Hf2Zr4TiVN4 (Imm2)

Hf2Zr4TiVN4 was modelled from HfZr2TiN2 (Amm2; itself made from Ti2N by substitution) by replacing 50% of the Ti by V in an ordered pattern.

The geometry is from r2SCAN (500 eV cutoff) under symmetry constraints. Values from the hybrid HSE06, PBEsol and the machine-learned potential MACE-MPA-0 follow a separate relaxation.

Computing times, on virtual CPUs of a shared Intel Xeon server
Method | k-points | One run
r2SCAN | 6×6×6 | 2.4 min on 2 CPUs
PBEsol | 6×6×6 | 3.6 min on 1 CPU
r2SCAN+SOC | 6×6×6 | 2.9 min on 8 CPUs
HSE06 | 6×6×6 | 5.5 min on 8 CPUs
MACE-MPA-0 | n/a | under 1 s on 1 CPU
PBEsol+DMFT (w2dynamics) | 6×6×6 | not given
One run is the wall time to compute the 12-atom cell from scratch, at fixed geometry with those k-points, plus any analysis of its bands, orbitals and charges, which differs between methods. DMFT's k-points and times are for primitive cells, which can have fewer atoms, and one run covers its bands and all the iterations of its loop.

HSE06 tends to make a metal's bands too wide and its moments too large, so a GGA is often nearer to measurement. The density of states is a broadened average over interpolated bands, and can be 20% or more from the value at the Fermi level itself.

Formation energy (eV/atom): r2SCAN gives −1.291, HSE06 gives −1.234, PBEsol gives −1.295, MACE-MPA-0 gives −1.179
Volume per atom (Å³): r2SCAN gives 14.73, HSE06 gives 14.56, PBEsol gives 14.40, MACE-MPA-0 gives 14.86
Density of states within 0.4 eV of E_F (states/eV per atom): r2SCAN gives 0.48, HSE06 gives 0.36, PBEsol gives 0.52

It has no band gap in r2SCAN. It has none in HSE06 either. Dynamical mean-field theory (PBEsol+DMFT in w2dynamics; U = 4.6 eV and J = 0.57 eV on Ti d; U = 5.8 eV and J = 0.64 eV on V d; a static U of 6 eV on N p) describes the paramagnet at 600 K. Such results depend on U and J, and some true Mott insulators stay metals. The paramagnet is a Fermi liquid. It has a mass enhancement of 1.1 and no large unscreened d moment.

At 0 K, r2SCAN finds no imaginary vibration at the zone centre, though PBEsol finds it unstable against strain.

Orthorhombic, Imm2 (No. 44), with a = 6.404 Å, b = 7.695 Å, c = 7.171 Å
N 4c (0.246, 0, 0.484), 2a (0, 0, 0.014), 2b (1/2, 0, 0.008)
V 2a (0, 0, 0.301)
Ti 2b (1/2, 0, 0.299)
Zr 8e (0.250, 0.207, 0.002)
Hf 2a (0, 0, 0.701), 2b (0, 1/2, 0.200)